Relaxed structures: CsCaBr3

Hydrostatic pressure was applied to CsCaBr3. The atoms and the lattice relaxed at each pressure.

CsCaBr3 (Pm-3m), at 1.5 GPa, relaxed in r2SCAN (VASP):
{"group": "Pm-3m", "cell": {"a": 5.603}, "sites": [["Br", "3c", 0, 0.5, 0.5], ["Ca", "1b", 0.5, 0.5, 0.5], ["Cs", "1a", 0, 0, 0]]}

CsCaBr3 (Pm-3m), at 1.5 GPa, relaxed in PBE (GPAW):
{"group": "Pm-3m", "cell": {"a": 5.646}, "sites": [["Br", "3c", 0, 0.5, 0.5], ["Ca", "1b", 0.5, 0.5, 0.5], ["Cs", "1a", 0, 0, 0]]}

CsCaBr3 (Pm-3m), at 3 GPa, relaxed in r2SCAN (VASP):
{"group": "Pm-3m", "cell": {"a": 5.517}, "sites": [["Br", "3c", 0, 0.5, 0.5], ["Ca", "1b", 0.5, 0.5, 0.5], ["Cs", "1a", 0, 0, 0]]}

CsCaBr3 (Pm-3m), at 3 GPa, relaxed in PBE (GPAW):
{"group": "Pm-3m", "cell": {"a": 5.551}, "sites": [["Br", "3c", 0, 0.5, 0.5], ["Ca", "1b", 0.5, 0.5, 0.5], ["Cs", "1a", 0, 0, 0]]}

CsCaBr3 (Pm-3m), at 6 GPa, relaxed in r2SCAN (VASP):
{"group": "Pm-3m", "cell": {"a": 5.387}, "sites": [["Br", "3c", 0, 0.5, 0.5], ["Ca", "1b", 0.5, 0.5, 0.5], ["Cs", "1a", 0, 0, 0]]}

CsCaBr3 (Pm-3m), at 6 GPa, relaxed in PBE (GPAW):
{"group": "Pm-3m", "cell": {"a": 5.408}, "sites": [["Br", "3c", 0, 0.5, 0.5], ["Ca", "1b", 0.5, 0.5, 0.5], ["Cs", "1a", 0, 0, 0]]}
